Relaxed structures: Sb2SeTe2

One point defect at a time was put into Sb2SeTe2: Sb vacancy (next to 1 Se and 5 Te); Sb-on-Te antisite (site 1 of 3); Se-on-Te antisite (site 3 of 3). The perfect cell has 30 atoms. Its lattice was held, and the atoms relaxed.

Sb2SeTe2 (P-1), relaxed in r2SCAN+D3(BJ):
{"group": "P-1", "cell": {"a": 4.196, "b": 7.249, "c": 10.404, "alpha": 102.31, "beta": 90.0, "gamma": 90.0}, "sites": [["Sb", "2i", 0.0009, 0.5997, 0.7986], ["Sb", "2i", 0.4984, 0.8891, 0.1958], ["Se", "2i", 0.0007, 0.2262, 0.6581], ["Te", "1a", 0, 0, 0], ["Te", "1e", 0.5, 0.5, 0], ["Te", "2i", 0.4996, 0.2789, 0.3693]]}

Sb2SeTe2 (P-1), relaxed in rVV10:
{"group": "P-1", "cell": {"a": 4.307, "b": 7.443, "c": 10.316, "alpha": 102.95, "beta": 90.0, "gamma": 90.0}, "sites": [["Sb", "2i", 0.0009, 0.5969, 0.7929], ["Sb", "2i", 0.4987, 0.8915, 0.2025], ["Se", "2i", 0.0008, 0.2206, 0.6471], ["Te", "1a", 0, 0, 0], ["Te", "1e", 0.5, 0.5, 0], ["Te", "2i", 0.4994, 0.2827, 0.3788]]}

A neutral Sb vacancy (next to 1 Se and 5 Te) in Sb2SeTe2 (P-1), 30-atom cell, relaxed in r2SCAN+D3(BJ):
29
Lattice="7.2484 -4.1965 0.0731 -2.3205 4.1965 10.1421 -7.2484 -8.393 -0.0731" pbc="T T T"
Te -3.583 -6.29 0.02
Te 0.009 -4.19 0.019
Te 0.006 -8.428 0.063
Te 3.664 -6.256 0.084
Te 7.204 -4.171 0.123
Te 3.668 -2.167 0.071
Sb -4.846 -8.412 1.782
Sb -1.209 -10.481 1.96
Sb 2.471 -8.374 2.008
Sb -1.29 -6.321 2.055
Sb 2.441 -4.215 2.064
Sb -1.269 -2.06 2.116
Se -2.458 -8.342 3.446
Se -2.409 -4.159 3.514
Se 4.788 -4.278 3.596
Te -6.009 -6.342 3.664
Te 1.175 -6.321 3.814
Te 1.242 -2.052 3.805
Te -3.43 -6.318 6.419
Te -3.541 -2.127 6.373
Te 3.707 -1.987 6.501
Se -7.142 -4.289 6.564
Se 0.151 -4.166 6.677
Se 0.013 0.008 6.735
Sb -4.765 -4.31 7.961
Sb 2.497 -4.098 7.984
Sb -1.142 1.992 8.046
Sb -1.129 -6.308 8.155
Sb -1.028 -1.924 8.182

A neutral Sb vacancy (next to 1 Se and 5 Te) in Sb2SeTe2 (P-1), 30-atom cell, relaxed in rVV10:
29
Lattice="7.4423 -4.3067 0.0628 -2.3958 4.3067 10.0341 -7.4423 -8.6134 -0.0628" pbc="T T T"
Te -3.69 -6.449 0.001
Te 0.001 -8.652 0.066
Te 3.734 -6.439 0.074
Te -0.033 0.004 0.064
Sb -4.994 -8.656 1.81
Sb -1.234 -10.73 2.014
Sb -4.897 -4.297 2.002
Sb -1.323 -6.504 2.095
Sb 2.52 -4.309 2.119
Sb -1.318 -2.109 2.148
Se -2.45 -8.565 3.543
Se -2.482 -4.303 3.61
Te -6.216 -6.514 3.734
Se 4.92 -4.356 3.679
Te 1.212 -6.467 3.856
Te 1.232 -2.119 3.852
Te -3.575 -6.546 6.241
Te -3.634 -2.165 6.211
Te 3.8 -1.998 6.322
Se -7.336 -4.361 6.399
Se 0.121 -4.279 6.49
Se 0.005 0.011 6.515
Sb -4.902 -4.424 7.848
Sb 2.553 -4.193 7.872
Sb -1.155 2.045 7.918
Sb -1.144 -6.49 7.96
Sb -1.062 -1.983 7.981
Te -2.38 0.02 10.033
Te 1.363 2.088 10.059

A neutral Sb-on-Te antisite (site 1 of 3) in Sb2SeTe2 (P-1), 30-atom cell, relaxed in r2SCAN+D3(BJ):
{"group": "P-1", "cell": {"a": 8.376, "b": 11.09, "c": 11.219, "alpha": 98.85, "beta": 111.01, "gamma": 100.75}, "sites": [["Sb", "1a", 0, 0, 0], ["Sb", "2i", 0.0018, 0.6034, 0.2019], ["Sb", "2i", 0.1514, 0.2624, 0.1821], ["Sb", "2i", 0.1762, 0.0676, 0.8136], ["Sb", "2i", 0.3243, 0.9345, 0.1954], ["Sb", "2i", 0.3299, 0.7339, 0.7943], ["Sb", "2i", 0.4966, 0.6101, 0.2128], ["Se", "2i", 0.0394, 0.8106, 0.6614], ["Se", "2i", 0.2995, 0.5301, 0.3466], ["Se", "2i", 0.3724, 0.1479, 0.6526], ["Te", "1d", 0.5, 0, 0], ["Te", "2i", 0.1399, 0.8662, 0.3673], ["Te", "2i", 0.1677, 0.665, 0.001], ["Te", "2i", 0.1886, 0.4696, 0.6257], ["Te", "2i", 0.3314, 0.3324, 0.998], ["Te", "2i", 0.4725, 0.1938, 0.3671]]}

A neutral Sb-on-Te antisite (site 1 of 3) in Sb2SeTe2 (P-1), 30-atom cell, relaxed in rVV10:
{"group": "P-1", "cell": {"a": 8.599, "b": 11.179, "c": 11.383, "alpha": 98.99, "beta": 100.77, "gamma": 111.83}, "sites": [["Sb", "1a", 0, 0, 0], ["Sb", "2i", 0.007, 0.2084, 0.6032], ["Sb", "2i", 0.1554, 0.1902, 0.2633], ["Sb", "2i", 0.1722, 0.8067, 0.0666], ["Sb", "2i", 0.3265, 0.7896, 0.7325], ["Sb", "2i", 0.3295, 0.2032, 0.9362], ["Sb", "2i", 0.4992, 0.7834, 0.3895], ["Se", "2i", 0.0321, 0.651, 0.8097], ["Se", "2i", 0.3068, 0.356, 0.5296], ["Se", "2i", 0.3625, 0.6417, 0.1459], ["Te", "1d", 0.5, 0, 0], ["Te", "2i", 0.1466, 0.3787, 0.8676], ["Te", "2i", 0.1672, 0.0005, 0.6653], ["Te", "2i", 0.1823, 0.6163, 0.4679], ["Te", "2i", 0.3312, 0.9982, 0.3325], ["Te", "2i", 0.4802, 0.3787, 0.1971]]}

A neutral Se-on-Te antisite (site 3 of 3) in Sb2SeTe2 (P-1), 30-atom cell, relaxed in r2SCAN+D3(BJ):
{"group": "P-1", "cell": {"a": 8.376, "b": 11.09, "c": 11.219, "alpha": 98.85, "beta": 111.01, "gamma": 100.75}, "sites": [["Sb", "2i", 0.0005, 0.3997, 0.8007], ["Sb", "2i", 0.1599, 0.2701, 0.1991], ["Sb", "2i", 0.1846, 0.0633, 0.8121], ["Sb", "2i", 0.3354, 0.9354, 0.1947], ["Sb", "2i", 0.3358, 0.7379, 0.8031], ["Sb", "2i", 0.4917, 0.6033, 0.1954], ["Se", "1d", 0.5, 0, 0], ["Se", "2i", 0.0382, 0.8105, 0.6585], ["Se", "2i", 0.2966, 0.5238, 0.3424], ["Se", "2i", 0.3715, 0.144, 0.6603], ["Te", "1a", 0, 0, 0], ["Te", "2i", 0.1371, 0.8674, 0.359], ["Te", "2i", 0.1661, 0.6669, 0.9993], ["Te", "2i", 0.194, 0.476, 0.6354], ["Te", "2i", 0.3327, 0.3334, 0.9999], ["Te", "2i", 0.4772, 0.1956, 0.3692]]}

A neutral Se-on-Te antisite (site 3 of 3) in Sb2SeTe2 (P-1), 30-atom cell, relaxed in rVV10:
{"group": "P-1", "cell": {"a": 8.599, "b": 11.179, "c": 11.383, "alpha": 98.99, "beta": 100.77, "gamma": 111.83}, "sites": [["Sb", "2i", 0.0046, 0.7972, 0.8957], ["Sb", "2i", 0.1607, 0.7995, 0.564], ["Sb", "2i", 0.1685, 0.203, 0.7627], ["Sb", "2i", 0.3194, 0.1947, 0.4381], ["Sb", "2i", 0.3363, 0.7955, 0.2287], ["Sb", "2i", 0.497, 0.7951, 0.8982], ["Se", "1b", 0, 0, 0.5], ["Se", "2i", 0.1361, 0.3507, 0.3582], ["Se", "2i", 0.1957, 0.6467, 0.9742], ["Se", "2i", 0.4686, 0.3523, 0.6908], ["Te", "1f", 0.5, 0, 0.5], ["Te", "2i", 0.017, 0.6215, 0.3028], ["Te", "2i", 0.1671, 0.9999, 0.1666], ["Te", "2i", 0.3122, 0.3746, 0.0267], ["Te", "2i", 0.3338, 0.0008, 0.8332], ["Te", "2i", 0.3565, 0.6307, 0.6311]]}
